Relaxed structures: In2GaAs3

In In2GaAs3, every As atom was replaced by N or Sb. Each began in the structure of In2GaAs3, and the atoms and the lattice relaxed within its symmetry.

In2GaAs3 (P3m1), relaxed in r2SCAN (our DFT code):
{"group": "P3m1", "cell": {"a": 4.217, "c": 10.361}, "sites": [["As", "1a", 0, 0, 0.0013], ["As", "1b", "1/3", "2/3", 0.346], ["As", "1c", "2/3", "1/3", 0.6545], ["Ga", "1b", "1/3", "2/3", 0.5826], ["In", "1a", 0, 0, 0.2554], ["In", "1c", "2/3", "1/3", 0.9101]]}

In2GaAs3 (P3m1), relaxed in LDA (SIESTA):
{"group": "P3m1", "cell": {"a": 4.186, "c": 10.283}, "sites": [["As", "1a", 0, 0, 0.0011], ["As", "1b", "1/3", "2/3", 0.3457], ["As", "1c", "2/3", "1/3", 0.6548], ["Ga", "1b", "1/3", "2/3", 0.5833], ["In", "1a", 0, 0, 0.2551], ["In", "1c", "2/3", "1/3", 0.91]]}

In2GaN3 (P3m1), relaxed in r2SCAN (our DFT code):
{"group": "P3m1", "cell": {"a": 3.415, "c": 8.422}, "sites": [["Ga", "1b", "1/3", "2/3", 0.5803], ["In", "1a", 0, 0, 0.258], ["In", "1c", "2/3", "1/3", 0.9075], ["N", "1a", 0, 0, 0.0031], ["N", "1b", "1/3", "2/3", 0.352], ["N", "1c", "2/3", "1/3", 0.6491]]}

In2GaSb3 (P3m1), relaxed in r2SCAN (our DFT code):
{"group": "P3m1", "cell": {"a": 4.538, "c": 11.143}, "sites": [["Ga", "1b", "1/3", "2/3", 0.5833], ["In", "1a", 0, 0, 0.2547], ["In", "1c", "2/3", "1/3", 0.9106], ["Sb", "1a", 0, 0, 0.0009], ["Sb", "1b", "1/3", "2/3", 0.3446], ["Sb", "1c", "2/3", "1/3", 0.6559]]}
